Computed properties of Pb2SiC2 (R3m)

This crystal was derived from Ge2SiC2 (R3m; itself made from C by substitution) by replacing Ge by Pb.

VASP relaxed the cell in PBEsol, with PBE PAW potentials (C, Si, Pb_d), a 520 eV cutoff, Gaussian smearing of 0.1 eV. A copy was also relaxed with the machine-learned potential PET-MAD-S 1.6.

Computing times, on virtual CPUs of a shared server
Method | k-points | One run
PBEsol (VASP) | 9×9×9 | 4.8 min on 2 CPUs
r2SCAN (VASP) | 9×9×9 | 14 min on 2 CPUs
PET-MAD-S 1.6 | n/a | under 1 s on 1 CPU
One run is the wall time to compute the 10-atom cell from scratch, at fixed geometry with those k-points, plus any analysis of its bands, orbitals and charges, which differs between methods.

A machine-learned potential finds that this structure, once disturbed, distorts and gains at least 465 meV per atom. The density of states is a broadened average over interpolated bands, and can be 20% or more from the value at the Fermi level itself. The formation energy's elemental references include diamond-cubic C.

data_Pb2SiC2
_symmetry_space_group_name_H-M 'R3m'
_symmetry_Int_Tables_number 160
_cell_length_a 3.339
_cell_length_b 3.339
_cell_length_c 57.871
_cell_angle_alpha 90
_cell_angle_beta 90
_cell_angle_gamma 120
loop_
_atom_site_label
_atom_site_fract_x
_atom_site_fract_y
_atom_site_fract_z
C1 0 0 0.3725
C2 0 0 0.7625
C3 0 0 0.7869
C4 0 0 0.1303
Si1 0 0 0.1625
Si2 0 0 0.972
Pb1 0 0 0.0204
Pb2 0 0 0.4104
Pb3 0 0 0.5361
Pb4 0 0 0.5963

Method | Formation energy (eV/atom) | Volume per atom (Å³) | Density of states at E_F (states/eV per atom)
PBEsol | 1.337 | 18.62 | 0.31
PET-MAD-S 1.6 | 1.367 | 21.34 | n/a

It has no band gap in PBEsol, and the states at the Fermi level are mainly Pb p and C p. With 12×12×12 k-points in place of 9×9×9, PBEsol gives a density of states at E_F of 0.37 states/eV per atom.

At 0 K, PET-MAD-S 1.6 finds it unstable, with imaginary vibration at the zone centre (down to 379i cm⁻¹). In PBEsol it is unstable against its elements.